Mg2RuInGa2 (C2/m)

Mg2RuInGa2 was derived from Mg2RuGa3 (R-3m) by replacing 33.3% of the Ga by In in an ordered pattern.

How was it computed?
Our DFT code relaxed the cell in r2SCAN, with our DFT code's soft PAW datasets, plane waves to 500 eV, Gaussian smearing of 0.1 eV. A copy was also relaxed with the hybrid HSE06 (our DFT code) and PBEsol (our DFT code).

Computing times, on virtual CPUs of a shared AMD EPYC server
Method | k-points | One run
r2SCAN (our DFT code) | 9×9×9 | 86 s on 1 CPU
r2SCAN (VASP) | 9×9×9 | not given
PBEsol (our DFT code) | 9×9×9 | 59 s on 1 CPU
r2SCAN+rVV10 (VASP) | 9×9×9 | not given
OFR2 (VASP) | 9×9×9 | not given
HSE06 (our DFT code) | 7×7×7 | 62 s on 4 CPUs
HISS (our DFT code) | 7×7×7 | 63 s on 4 CPUs
PBEsol+DMFT (w2dynamics) | 8×8×8 | not given
One run is the wall time to compute the 6-atom cell from scratch, at fixed geometry with those k-points, plus any analysis of its bands, orbitals and charges, which differs between methods. DMFT's k-points and times are for primitive cells, which can have fewer atoms, and one run covers its bands and all the iterations of its loop.

A machine-learned potential finds that this structure, once disturbed, distorts and gains at least 20 meV per atom. HSE06 tends to make a metal's bands too wide and its moments too large, so a GGA is often nearer to measurement. The density of states is a broadened average over interpolated bands, and can be 20% or more from the value at the Fermi level itself.

Where are the atoms?
data_Mg2RuInGa2
_symmetry_space_group_name_H-M 'C2/m'
_symmetry_Int_Tables_number 12
_cell_length_a 8.932
_cell_length_b 5.218
_cell_length_c 5.412
_cell_angle_alpha 90
_cell_angle_beta 121.31
_cell_angle_gamma 90
loop_
_atom_site_label
_atom_site_fract_x
_atom_site_fract_y
_atom_site_fract_z
Mg1 0.618 0 0.3399
In1 0 0 0.5
Ga1 0.25 0.25 0
Ru1 0 0 0

What does the calculation predict?
Formation energy (eV/atom): r2SCAN gives −0.208, HSE06 gives −0.241, PBEsol gives −0.190
Volume per atom (Å³): r2SCAN gives 17.96, HSE06 gives 18.03, PBEsol gives 17.78
Bulk modulus (GPa): HSE06 gives 90, PBEsol gives 91
Density of states within 0.4 eV of E_F (states/eV per atom): r2SCAN gives 0.39, HSE06 gives 0.33, PBEsol gives 0.42
Shear modulus (GPa): HSE06 gives 52, PBEsol gives 49
Debye temperature from elasticity (K): HSE06 gives 366, PBEsol gives 355

It has no band gap in r2SCAN. It has none in HSE06 or HISS either. The machine-learned potential SevenNet-0 disagrees on the shear modulus, giving 18 GPa. Dynamical mean-field theory (PBEsol+DMFT in w2dynamics; U = 4.7 eV and J = 0.62 eV on Ru d) describes the paramagnet at 600 K. Such results depend on U and J. The paramagnet is a Fermi liquid. It has a mass enhancement of 1.1 and no large unscreened d moment.

What is known of its stability?
At 0 K, r2SCAN finds no imaginary vibration at the zone centre, though PBEsol finds a vibration that is very soft or unstable.